Relaxed structures: YAu3Ga2

Films of YAu3Ga2 were cut with (001), (100) or (110) faces. Each has the bulk's composition, and bare surfaces. Indices refer to the conventional cell of the ordered crystal (C2/m). The in-plane lattice was held at the bulk's, and all atoms relaxed.

The (001) surface of YAu3Ga2 (C2/m), 12.7 Å film, relaxed in r2SCAN:
24
Lattice="4.4549 0 0 -2.2274 7.9663 0 0 0 24.9099" pbc="T T F"
Au 0 4.246 6.896
Ga 2.227 3.209 6.994
Y 0 1.154 7.337
Au 2.227 5.922 7.653
Ga 0 7.103 7.903
Au 2.227 1.574 9.167
Au 0 4.969 9.554
Ga 0 2.476 10.338
Au 2.227 7.676 10.268
Ga 0 6.879 11.305
Y 2.227 4.571 11.438
Au 2.227 1.479 11.993
Au 0 3.028 12.917
Y 2.227 7.903 13.472
Ga 0 5.594 13.605
Ga 2.227 2.031 14.572
Au 2.227 4.797 14.642
Au 0 7.504 15.356
Au 0 2.933 15.743
Ga 0 5.37 17.007
Au 2.227 6.551 17.257
Y 2.227 3.353 17.573
Ga 0 1.298 17.916
Au 2.227 0.26 18.014

The (001) surface of YAu3Ga2 (C2/m), 12.7 Å film, relaxed in PBEsol:
24
Lattice="4.4191 0 0 -2.2095 7.8978 0 0 0 24.9099" pbc="T T F"
Au 0.001 4.183 6.947
Ga 2.21 3.128 7.057
Y 0 1.1 7.358
Au 2.209 5.79 7.786
Ga 0 7.009 7.934
Au 2.209 1.505 9.188
Au 0 4.884 9.597
Au 2.21 7.566 10.213
Ga 0 2.415 10.367
Ga 0 6.821 11.312
Y 2.209 4.527 11.464
Au 2.21 1.474 11.979
Au 0 2.994 12.931
Y 2.21 7.839 13.446
Ga 0 5.545 13.598
Ga 2.21 2.053 14.543
Au 2.21 4.8 14.697
Au 0.001 7.482 15.313
Au 0 2.963 15.722
Ga 0.001 5.357 16.976
Au 2.21 6.576 17.123
Y 2.21 3.368 17.552
Ga -0.001 1.34 17.853
Au 2.209 0.285 17.962

The (110) surface of YAu3Ga2 (C2/m), 8.5 Å film, relaxed in r2SCAN:
24
Lattice="6.6272 -0.0097 0 -2.0918 8.003 0 0 0 20.9285" pbc="T T F"
Au -0.087 6.984 6.677
Ga 1.042 4.613 6.899
Y 4.038 5.505 6.896
Au 5.758 2.973 7.411
Ga 0.87 0.994 7.595
Au 2.838 2.792 7.682
Ga 4.535 0.948 8.452
Au 2.008 6.445 8.804
Au -0.799 5.595 9.117
Ga 3.623 4.318 9.696
Au 2.031 0.431 9.99
Y 0.625 3.055 10.019
Au 4.592 2.038 10.938
Y 3.907 7.417 10.909
Ga 0.909 6.154 11.233
Au 5.33 4.878 11.812
Au 2.524 4.028 12.124
Ga 2.089 1.521 12.476
Au 1.694 7.681 13.247
Ga 5.753 1.475 13.333
Au -1.227 7.499 13.517
Y 0.494 4.967 14.033
Ga 3.49 5.86 14.03
Au 4.619 3.488 14.251

The (110) surface of YAu3Ga2 (C2/m), 8.5 Å film, relaxed in PBEsol:
24
Lattice="6.5698 -0.0003 0 -2.0623 7.9376 0 0 0 20.9285" pbc="T T F"
Au -0.051 6.937 6.746
Ga 1.013 4.551 6.938
Y 4.015 5.457 6.91
Au 5.646 2.973 7.497
Ga 0.78 0.954 7.661
Au 2.77 2.737 7.683
Ga 4.457 0.9 8.463
Au 2.001 6.329 8.819
Au -0.792 5.577 9.134
Ga 3.608 4.253 9.676
Au 2.063 0.446 9.982
Y 0.62 3.041 10.051
Au 4.507 2.014 10.946
Y 3.887 7.356 10.878
Ga 0.9 6.144 11.252
Au 5.299 4.82 11.794
Au 2.506 4.068 12.11
Ga 2.112 1.559 12.466
Au 1.737 7.66 13.246
Ga 5.789 1.506 13.267
Au -1.139 7.424 13.431
Y 0.493 4.94 14.018
Ga 3.495 5.846 13.99
Au 4.559 3.46 14.183
